Trigonal RhCo4Ni from first principles

The starting structure is that of Co (Fm-3m), with 1/6 of the Co replaced by Rh and 1/6 of the Co replaced by Ni in one ordered arrangement.

Method
The geometry is from PBEsol (VASP, 450 eV cutoff) under symmetry constraints. Values from the machine-learned potential PET-OMat-S follow a separate relaxation.

Computing times, on virtual CPUs of a shared server
Method | k-points | One run
PBEsol (VASP) | 18×18×3 | 2.5 min on 4 CPUs
PET-OMat-S | n/a | under 1 s on 1 CPU
One run is the wall time to compute the 6-atom cell from scratch, at fixed geometry with those k-points, plus any analysis of its bands, orbitals and charges, which differs between methods.

The density of states is a broadened average over interpolated bands, and can be 20% or more from the value at the Fermi level itself. The spins were started parallel, and another order may lie lower. The k-mesh alone can make changes of about 3% in the density of states, so its trend here is hardly resolved.

Structure
data_RhCo4Ni
_symmetry_space_group_name_H-M 'P3m1'
_symmetry_Int_Tables_number 156
_cell_length_a 2.517
_cell_length_b 2.517
_cell_length_c 12.121
_cell_angle_alpha 90
_cell_angle_beta 90
_cell_angle_gamma 120
loop_
_atom_site_label
_atom_site_fract_x
_atom_site_fract_y
_atom_site_fract_z
Co1 0 0 0.0037
Co2 0.3333 0.6667 0.1671
Co3 0.6667 0.3333 0.3279
Co4 0.6667 0.3333 0.8429
Ni1 0 0 0.4906
Rh1 0.3333 0.6667 0.6678

Properties
Property | PBEsol | PET-OMat-S
Formation energy (eV/atom) | 0.069 | 0.055
Spin moment per atom (μB) | 1.28 | n/a
Volume per atom (Å³) | 11.08 | 11.56
Bulk modulus (GPa) | n/a | 181
Density of states at E_F (states/eV per atom) | 1.26 | n/a

It has no band gap in PBEsol, and the states at the Fermi level are mainly Co d.

Stability
At 0 K, PET-OMat-S finds no imaginary vibration at the zone centre. In PBEsol it is unstable against its elements.